Crystal record: ZnAlSbTe (R3m)

The starting structure is a calculated one from the Alexandria database (agm005191253).

How was it computed?
The geometry is from r2SCAN (our DFT code, 500 eV cutoff) under symmetry constraints. Single-point runs followed with the hybrid HSE06 (our DFT code). Values from PBEsol (our DFT code) follow a separate relaxation.

Computing times, on virtual CPUs of a shared AMD EPYC server
Method | k-points | One run
r2SCAN (our DFT code) | 8×8×8 | 58 s on 1 CPU
PBEsol (our DFT code) | 8×8×8 | 58 s on 1 CPU
LAK (VASP) | 8×8×8 | not given
HSE06 (our DFT code) | 4×4×4 | 42 s on 1 CPU
LC-ωPBE (our DFT code) | 4×4×4 | 62 s on 1 CPU
One run is the wall time to compute the 4-atom cell from scratch, at fixed geometry with those k-points, plus any analysis of its bands, orbitals and charges, which differs between methods.

Spin-orbit coupling is left out of the properties listed below, though the crystal holds Sb and Te.

What does the calculation predict?
Property | r2SCAN | HSE06 | PBEsol
Band gap (eV) | 1.62 | 2.03 | 1.10
Formation energy (eV/atom) | −0.409 | n/a | −0.254
Volume per atom (Å³) | 29.04 | n/a | 28.56
Mean static permittivity | 11.2 | n/a | n/a
Bulk modulus (GPa) | n/a | n/a | 51
Harmonic-mean electron mass (m_e) | 0.144 | n/a | 0.106

In r2SCAN the gap is direct; the valence edge is mainly Sb p and Te p; the conduction edge is mainly Zn s and Te s. LC-ωPBE typically makes a semiconductor's gap 4.5 eV too wide. The hybrid LC-ωPBE in our DFT code disagrees on the band gap, giving 6.38 eV.

What is known of its stability?
At 0 K, r2SCAN finds no imaginary vibration at the zone centre.

Where are the atoms?
The crystal is trigonal (R3m). Its primitive cell in JSON:
{"lattice_angstrom": [[3.7657, 0.0, -2.1741], [-3.7657, 0.0, -2.1741], [1.2552, 7.0934, 2.1741]], "species": ["Al", "Zn", "Sb", "Te"], "fractional": [[0.4969, 0.9937, 0.4906], [0.0001, 0.0001, 0.0002], [0.123, 0.2459, 0.3689], [0.6224, 0.2448, 0.8672]]}